Computed properties of Hf3NbS8 (I-42m)

Hf3NbS8 was built from Hf3ZrO8 (I-42m; itself made from HfO2 by substitution) by replacing O by S, then replacing Zr by Sn, then replacing Sn by Nb.

How was it computed?
GPAW relaxed the cell in PBEsol, with GPAW's PBE PAW data sets, plane waves to 550 eV, Gaussian smearing of 0.1 eV. A copy was also relaxed with the machine-learned potential SevenNet-l3i5.

Computing times, on virtual CPUs of a shared server
Method | k-points | One run
PBEsol (GPAW) | 7×7×7 | 3.3 min on 6 CPUs
SevenNet-l3i5 | n/a | 1.1 s on 1 CPU
One run is the wall time to compute the 12-atom cell from scratch, at fixed geometry with those k-points, plus any analysis of its bands, orbitals and charges, which differs between methods.

A machine-learned potential finds that this structure, once disturbed, distorts and gains at least 119 meV per atom. The density of states is a broadened average over interpolated bands, and can be 20% or more from the value at the Fermi level itself. The orbitals' densities at the program's own Fermi level add up to more than the PBEsol density of states. Two such values in three are over 10% too low, and some by half. The formation energy's elemental references include the S8 molecule.

Where are the atoms?
The crystal is tetragonal (I-42m). Its primitive cell in POSCAR format:
Hf3NbS8
1.0
3.0505 3.0505 6.3195
-3.0505 -3.0505 6.3195
3.0505 -3.0505 -6.3195
S Nb Hf
8 1 3
Direct
0.8657 0.8657 0.5345
0.865 0.441 0
0.6688 0.1343 0
0.559 0.559 0.4239
0.3312 0.3312 0.4655
0.441 0.865 0
0.1343 0.6688 0
0.135 0.135 0.5761
0 0 0
0.25 0.75 0.5
0.5 0.5 0
0.75 0.25 0.5

What does the calculation predict?
Property | Method and value
Formation energy (eV/atom) | PBEsol gives −1.197, SevenNet-l3i5 gives −1.164
Volume per atom (Å³) | PBEsol gives 19.60, SevenNet-l3i5 gives 20.35
Density of states within 0.4 eV of E_F (states/eV per atom) | PBEsol gives 0.34

It has no band gap in PBEsol, and the states at the Fermi level are mainly Nb d and Hf d.

What is known of its stability?
At 0 K, SevenNet-l3i5 finds it unstable against strain.